Orthorhombic LuCr2Fe2Ge2 from first principles

The starting structure is that of TmFe4Ge2 (Pnnm), with the Fe on one of its sites replaced by Cr, and Tm replaced by Lu.

Method
VASP relaxed the atoms and the lattice in PBE, with PBE PAW potentials (Cr_pv, Fe_pv, Ge_d, Lu_3), a 520 eV cutoff, Gaussian smearing of 0.1 eV and 7×4×2 k-points along the computed cell's own vectors. The spins are collinear and spin–orbit coupling is left out, so no moment has an orbital part. An atom's moment is the part within a sphere round it, so the atoms' moments needn't add up to the cell's. In a test, such moments on V to Ni lay typically 0.2 to 0.4 μB from measured ordered moments. In a test, a search of spin orders like the one below ended with antiparallel spins for three in four known antiferromagnets, and with parallel ones for seven in eight ferromagnets.

Computing times, on virtual CPUs of a shared Intel Xeon server
Method | k-points | Work | Runs | Total CPU time
PBE (VASP) | 7×4×2 | 1 cell of 28 atoms, relaxed | 9 | 44 h
A total includes any relaxation, mostly from another method's geometry, and further runs for band edges, spin states, other properties or references, whose cells and meshes can differ.

The PBE formation energy is against the pure elements, each relaxed by the same method, and has no fitted corrections. In a test on known compounds, such values lay typically 0.05 eV per atom from measured enthalpies, and over 0.18 in one case of ten. It doesn't show whether the crystal is stable against other compounds.

Results
Property | Method and value
Net spin moment of the 28-atom cell | PBE gives 0.00 μB
Formation energy | PBE gives −0.246 eV/atom
Volume | PBE gives 14.26 Å³ per atom

In PBE the state given has antiparallel spins that cancel, and no gap or one of under 0.1 eV. Its spins started with sizes of 3 μB on Cr and 3 μB on Fe. The cell was doubled to hold this order. The crystal was first relaxed from a start with parallel spins, and two other patterns of signs were then tried at that geometry. The lower lay 1 meV per atom of Cr or Fe below the first state, so it was relaxed in its turn and is the one given. The first had no atom with a moment of 0.1 μB or more, with a net moment of 0.02 μB for this cell. So small a difference leaves the true order open. The relaxation kept the symmetry of the atoms and their starting spins. Any distortions of under 0.02 Å were then averaged out.

Structure
The crystal is orthorhombic (Pnnm). Its 28-atom cell in extended XYZ format, in Å:
28
Lattice="0 0 3.9295 6.7089 0 0 0 15.1502 0" pbc="T T T"
Cr 5.87 2.996 1.965
Cr 0.839 4.579 1.965
Cr 4.193 6.784 0
Cr 2.515 0.791 0
Cr 5.87 10.571 1.965
Cr 0.839 12.154 1.965
Cr 4.193 14.359 0
Cr 2.515 8.366 0
Fe 3.841 1.139 1.965
Fe 2.868 6.436 1.965
Fe 6.222 4.926 0
Fe 0.486 2.649 0
Fe 3.841 8.714 1.965
Fe 2.868 14.011 1.965
Fe 6.222 12.501 0
Fe 0.486 10.224 0
Ge 1.799 2.317 1.965
Ge 4.91 5.258 1.965
Ge 1.555 6.105 0
Ge 5.154 1.47 0
Ge 1.799 9.892 1.965
Ge 4.91 12.833 1.965
Ge 1.555 13.68 0
Ge 5.154 9.045 0
Lu 3.354 3.788 0
Lu 0 0 1.965
Lu 3.354 11.363 0
Lu 0 7.575 1.965

Spin moments in μB, in the same order of atoms:
PBE: −0.27 0.17 0.17 0.27 0.27 −0.17 −0.17 −0.27 −0.96 −0.09 −0.09 0.96 0.96 0.09 0.09 −0.96 −0.01 0.00 0.00 0.01 0.01 0.00 0.00 −0.01 0.02 −0.02 −0.02 0.02